Relaxed structures: FeBN2

In FeBN2, every Fe atom was replaced by Cr, Mn or Co. Each began in the structure of FeBN2, and the atoms and the lattice relaxed within its symmetry.

CoBN2 (P-6m2), held on the lattice of FeBN2, relaxed in rVV10 (doubtful):
{"group": "P-6m2", "cell": {"a": 2.827, "c": 6.489}, "sites": [["B", "1a", 0, 0, 0], ["Co", "1b", 0, 0, 0.5], ["N", "1d", "1/3", "2/3", 0.5], ["N", "1e", "2/3", "1/3", 0]]}
